Relaxed structures: Co2FeAl

In Co2FeAl, every Al atom was replaced by Zn, Ga or Sn. Each began in the structure of Co2FeAl, and the atoms and the lattice relaxed within its symmetry.

Co2FeAl (P4/mmm), spin-polarized, relaxed in r2SCAN (our DFT code):
{"group": "P4/mmm", "cell": {"a": 3.985, "c": 2.863}, "sites": [["Al", "1c", 0.5, 0.5, 0], ["Co", "2e", 0, 0.5, 0.5], ["Fe", "1a", 0, 0, 0]]}

Co2FeAl (P4/mmm), spin-polarized, relaxed in BLYP (VASP):
{"group": "P4/mmm", "cell": {"a": 4.045, "c": 2.937}, "sites": [["Al", "1c", 0.5, 0.5, 0], ["Co", "2e", 0, 0.5, 0.5], ["Fe", "1a", 0, 0, 0]]}

Co2FeAl (P4/mmm), spin-polarized, relaxed in TM (VASP):
{"group": "P4/mmm", "cell": {"a": 3.961, "c": 2.857}, "sites": [["Al", "1c", 0.5, 0.5, 0], ["Co", "2e", 0, 0.5, 0.5], ["Fe", "1a", 0, 0, 0]]}

Co2FeAl (P4/mmm), spin-polarized, relaxed in HSE06 (our DFT code):
{"group": "P4/mmm", "cell": {"a": 4.047, "c": 2.874}, "sites": [["Al", "1c", 0.5, 0.5, 0], ["Co", "2e", 0, 0.5, 0.5], ["Fe", "1a", 0, 0, 0]]}

Co2FeZn (P4/mmm), spin-polarized, relaxed in r2SCAN (our DFT code):
{"group": "P4/mmm", "cell": {"a": 3.927, "c": 3.004}, "sites": [["Co", "2e", 0, 0.5, 0.5], ["Fe", "1a", 0, 0, 0], ["Zn", "1c", 0.5, 0.5, 0]]}

Co2FeZn (P4/mmm), spin-polarized, relaxed in BLYP (VASP):
{"group": "P4/mmm", "cell": {"a": 4.037, "c": 3.002}, "sites": [["Co", "2e", 0, 0.5, 0.5], ["Fe", "1a", 0, 0, 0], ["Zn", "1c", 0.5, 0.5, 0]]}

Co2FeZn (P4/mmm), spin-polarized, relaxed in TM (VASP):
{"group": "P4/mmm", "cell": {"a": 3.919, "c": 2.92}, "sites": [["Co", "2e", 0, 0.5, 0.5], ["Fe", "1a", 0, 0, 0], ["Zn", "1c", 0.5, 0.5, 0]]}

Co2FeZn (P4/mmm), spin-polarized, relaxed in HSE06 (our DFT code) (doubtful: it relaxed to a cell whose proportions differ from the given one's by over 8%):
{"group": "P4/mmm", "cell": {"a": 4.156, "c": 2.88}, "sites": [["Co", "2e", 0, 0.5, 0.5], ["Fe", "1a", 0, 0, 0], ["Zn", "1c", 0.5, 0.5, 0]]}

Co2FeGa (P4/mmm), spin-polarized, relaxed in BLYP (VASP):
{"group": "P4/mmm", "cell": {"a": 4.059, "c": 2.989}, "sites": [["Co", "2e", 0, 0.5, 0.5], ["Fe", "1a", 0, 0, 0], ["Ga", "1c", 0.5, 0.5, 0]]}

Co2FeGa (P4/mmm), spin-polarized, relaxed in TM (VASP):
{"group": "P4/mmm", "cell": {"a": 3.965, "c": 2.883}, "sites": [["Co", "2e", 0, 0.5, 0.5], ["Fe", "1a", 0, 0, 0], ["Ga", "1c", 0.5, 0.5, 0]]}

Co2FeGa (P4/mmm), spin-polarized, relaxed in HSE06 (our DFT code):
{"group": "P4/mmm", "cell": {"a": 4.075, "c": 2.898}, "sites": [["Co", "2e", 0, 0.5, 0.5], ["Fe", "1a", 0, 0, 0], ["Ga", "1c", 0.5, 0.5, 0]]}

Co2FeSn (P4/mmm), spin-polarized, relaxed in r2SCAN (our DFT code):
{"group": "P4/mmm", "cell": {"a": 4.167, "c": 3.073}, "sites": [["Co", "2e", 0, 0.5, 0.5], ["Fe", "1a", 0, 0, 0], ["Sn", "1c", 0.5, 0.5, 0]]}

Co2FeSn (P4/mmm), spin-polarized, relaxed in BLYP (VASP):
{"group": "P4/mmm", "cell": {"a": 4.229, "c": 3.19}, "sites": [["Co", "2e", 0, 0.5, 0.5], ["Fe", "1a", 0, 0, 0], ["Sn", "1c", 0.5, 0.5, 0]]}

Co2FeSn (P4/mmm), spin-polarized, relaxed in TM (VASP):
{"group": "P4/mmm", "cell": {"a": 4.12, "c": 3.073}, "sites": [["Co", "2e", 0, 0.5, 0.5], ["Fe", "1a", 0, 0, 0], ["Sn", "1c", 0.5, 0.5, 0]]}

Co2FeSn (P4/mmm), spin-polarized, relaxed in HSE06 (our DFT code):
{"group": "P4/mmm", "cell": {"a": 4.196, "c": 3.088}, "sites": [["Co", "2e", 0, 0.5, 0.5], ["Fe", "1a", 0, 0, 0], ["Sn", "1c", 0.5, 0.5, 0]]}

Co2FeGa (P4/mmm), held on the lattice of Co2FeAl, spin-polarized, relaxed in r2SCAN (our DFT code):
{"group": "P4/mmm", "cell": {"a": 3.985, "c": 2.863}, "sites": [["Co", "2e", 0, 0.5, 0.5], ["Fe", "1a", 0, 0, 0], ["Ga", "1c", 0.5, 0.5, 0]]}

Co2FeGa (P4/mmm), held on the lattice of Co2FeAl, spin-polarized, relaxed in PBEsol (our DFT code):
{"group": "P4/mmm", "cell": {"a": 3.944, "c": 2.862}, "sites": [["Co", "2e", 0, 0.5, 0.5], ["Fe", "1a", 0, 0, 0], ["Ga", "1c", 0.5, 0.5, 0]]}

Co2FeGa (P4/mmm), held on the lattice of Co2FeAl, spin-polarized, relaxed in BLYP (VASP):
{"group": "P4/mmm", "cell": {"a": 4.045, "c": 2.937}, "sites": [["Co", "2e", 0, 0.5, 0.5], ["Fe", "1a", 0, 0, 0], ["Ga", "1c", 0.5, 0.5, 0]]}

Co2FeGa (P4/mmm), held on the lattice of Co2FeAl, spin-polarized, relaxed in TM (VASP):
{"group": "P4/mmm", "cell": {"a": 3.961, "c": 2.857}, "sites": [["Co", "2e", 0, 0.5, 0.5], ["Fe", "1a", 0, 0, 0], ["Ga", "1c", 0.5, 0.5, 0]]}

Co2FeGa (P4/mmm), held on the lattice of Co2FeAl, spin-polarized, relaxed in HSE06 (our DFT code):
{"group": "P4/mmm", "cell": {"a": 4.047, "c": 2.873}, "sites": [["Co", "2e", 0, 0.5, 0.5], ["Fe", "1a", 0, 0, 0], ["Ga", "1c", 0.5, 0.5, 0]]}
